Trigonal Sn4SiS4Se6 from first principles

This crystal was modelled from Sn4GeS4Se6 (P3m1; itself made from SnSe2 by substitution) by replacing Ge by Si.

Structure relaxed by HSE06+D3 in the program VASP. Relaxed separately: r2SCAN+D3(BJ) (VASP).

Computing times, on virtual CPUs of a shared Intel Xeon server
Method | k-points | One run
HSE06+D3 (VASP) | 4×4×1 | 4.5 min on 16 CPUs
r2SCAN+D3(BJ) (VASP) | 7×7×1 | 4.1 min on 2 CPUs
r2SCAN (VASP) | 7×7×1 | 37 min on 1 CPU
TASK (VASP) | 7×7×1 | 31 min on 1 CPU
One run is the wall time to compute the 15-atom cell from scratch, at fixed geometry with those k-points, plus any analysis of its bands, orbitals and charges, which differs between methods. Semilocal runs correct the energies, forces and stresses of HSE06+D3 (VASP) for a coarse k-mesh, and a single run's time leaves them out.

The formation energy's elemental references include the S8 molecule. HSE06+D3 (VASP): In tests on layered crystals, this functional mostly had a layer's own lattice within 1%, but put the layers 2 to 3% too far apart. The HSE06+D3 k-mesh is coarse, which can put its gap about 0.05 eV off.

data_Sn4SiS4Se6
_symmetry_space_group_name_H-M 'P3m1'
_symmetry_Int_Tables_number 156
_cell_length_a 3.672
_cell_length_b 3.672
_cell_length_c 31.17
_cell_angle_alpha 90
_cell_angle_beta 90
_cell_angle_gamma 120
loop_
_atom_site_label
_atom_site_fract_x
_atom_site_fract_y
_atom_site_fract_z
S1 0.3333 0.6667 0.2393
S2 0.3333 0.6667 0.6501
S3 0.6667 0.3333 0.9527
S4 0.3333 0.6667 0.8517
Si1 0 0 0.2006
Se1 0.6667 0.3333 0.1576
Se2 0.3333 0.6667 0.0506
Se3 0.6667 0.3333 0.343
Se4 0.6667 0.3333 0.5521
Se5 0.3333 0.6667 0.4462
Se6 0.6667 0.3333 0.7538
Sn1 0 0 0.999
Sn2 0 0 0.3945
Sn3 0 0 0.6035
Sn4 0 0 0.8052

At 0 K, the machine-learned potential PET-OMat-S+D3(BJ) finds no imaginary vibration in a supercell of 60 atoms.

Band gap (eV): HSE06+D3 gives 0.94, r2SCAN+D3(BJ) gives 0.54
Formation energy (eV/atom): r2SCAN+D3(BJ) gives −0.444
Volume per atom (Å³): HSE06+D3 gives 24.27, r2SCAN+D3(BJ) gives 23.95

In HSE06+D3 the gap is indirect; the conduction edge is mainly Si s, Se p and S p. All-electron LDA in the program FLEUR disagrees on the band gap, giving 0.12 eV. LDA in the program GPAW disagrees on the band gap, giving 0.13 eV.